Relaxed structures: CsCaBiBr6

The Ca and Bi atoms of CsCaBiBr6 were arranged in different patterns on the sites that they share. All patterns used one cell of 18 atoms with 4 of these sites, and the atoms and the lattice relaxed.

CsCaBiBr6 (P312), relaxed in HSE06 (VASP):
{"group": "P312", "cell": {"a": 7.531, "c": 8.06}, "sites": [["Bi", "1d", "1/3", "2/3", 0.5], ["Br", "6l", 0.0432, 0.3375, 0.7056], ["Ca", "1b", 0, 0, 0.5], ["Cs", "1e", "2/3", "1/3", 0]]}

CsCaBiBr6 (P312), relaxed in PBEsol (VASP):
{"group": "P312", "cell": {"a": 7.423, "c": 7.886}, "sites": [["Bi", "1f", "2/3", "1/3", 0.5], ["Br", "6l", 0.3751, 0.0014, 0.7109], ["Ca", "1d", "1/3", "2/3", 0.5], ["Cs", "1a", 0, 0, 0]]}

CsCaBiBr6 (P312), relaxed in r2SCAN (VASP):
{"group": "P312", "cell": {"a": 7.486, "c": 8.039}, "sites": [["Bi", "1d", "1/3", "2/3", 0.5], ["Br", "6l", 0.04, 0.336, 0.7071], ["Ca", "1b", 0, 0, 0.5], ["Cs", "1e", "2/3", "1/3", 0]]}

CsCaBiBr6 (P-31c), relaxed in PBEsol (VASP):
{"group": "P-31c", "cell": {"a": 7.424, "c": 15.761}, "sites": [["Bi", "2d", "1/3", "2/3", 0.75], ["Br", "12i", 0.0015, 0.3752, 0.8555], ["Ca", "2c", "1/3", "2/3", 0.25], ["Cs", "2b", 0, 0, 0]]}

CsCaBiBr6 (P-31c), relaxed in r2SCAN (VASP):
{"group": "P-31c", "cell": {"a": 7.488, "c": 16.051}, "sites": [["Bi", "2d", "1/3", "2/3", 0.75], ["Br", "12i", 0.0026, 0.3737, 0.8538], ["Ca", "2c", "1/3", "2/3", 0.25], ["Cs", "2b", 0, 0, 0]]}

CsCaBiBr6 (P-31m), relaxed in PBEsol (VASP):
{"group": "P-31m", "cell": {"a": 7.539, "c": 14.376}, "sites": [["Bi", "2d", "1/3", "2/3", 0.5], ["Br", "6k", 0, 0.378, 0.6149], ["Br", "6k", 0, 0.4328, 0.125], ["Ca", "2c", "1/3", "2/3", 0], ["Cs", "2e", 0, 0, 0.1952]]}

CsCaBiBr6 (P-31m), relaxed in r2SCAN (VASP):
{"group": "P-31m", "cell": {"a": 7.626, "c": 14.461}, "sites": [["Bi", "2d", "1/3", "2/3", 0.5], ["Br", "6k", 0, 0.3745, 0.6129], ["Br", "6k", 0, 0.4317, 0.1249], ["Ca", "2c", "1/3", "2/3", 0], ["Cs", "2e", 0, 0, 0.1977]]}
